Relaxed structures: Al2B6P2Sb5As

In Al2B6P2Sb5As, every B atom was replaced by Ga or In. Each began in the structure of Al2B6P2Sb5As, and the atoms and the lattice relaxed within its symmetry.

Al2Ga6P2Sb5As (Cm), relaxed in PBEsol (VASP):
{"group": "Cm", "cell": {"a": 13.698, "b": 8.314, "c": 9.941, "beta": 133.51}, "sites": [["Al", "4b", 0.0319, 0.2628, 0.1749], ["As", "2a", 0.1749, 0.5, 0.3454], ["Ga", "2a", 0.2492, 0, 0.6622], ["Ga", "2a", 0.257, 0.5, 0.6585], ["Ga", "2a", 0.3611, 0.5, 0.3533], ["Ga", "2a", 0.3712, 0, 0.3577], ["Ga", "4b", 0.0984, 0.2521, 0.8106], ["P", "2a", 0.0768, 0, 0.6645], ["P", "2a", 0.086, 0.5, 0.6656], ["Sb", "2a", 0.1721, 0, 0.3404], ["Sb", "4b", 0.3337, 0.2498, 0.1659], ["Sb", "4b", 0.4117, 0.2459, 0.8249]]}

Al2In6P2Sb5As (Cm), relaxed in PBEsol (VASP):
{"group": "Cm", "cell": {"a": 14.434, "b": 8.735, "c": 10.466, "beta": 133.55}, "sites": [["Al", "4b", 0.3565, 0.2376, 0.825], ["As", "2a", 0.3331, 0, 0.6706], ["In", "2a", 0.0107, 0.5, 0.6543], ["In", "2a", 0.0144, 0, 0.6481], ["In", "2a", 0.0885, 0.5, 0.3385], ["In", "2a", 0.1002, 0, 0.342], ["In", "4b", 0.2845, 0.2522, 0.183], ["P", "2a", 0.4103, 0, 0.3361], ["P", "2a", 0.4185, 0.5, 0.334], ["Sb", "2a", 0.3343, 0.5, 0.6738], ["Sb", "4b", 0.0779, 0.2542, 0.1598], ["Sb", "4b", 0.1761, 0.2495, 0.8335]]}
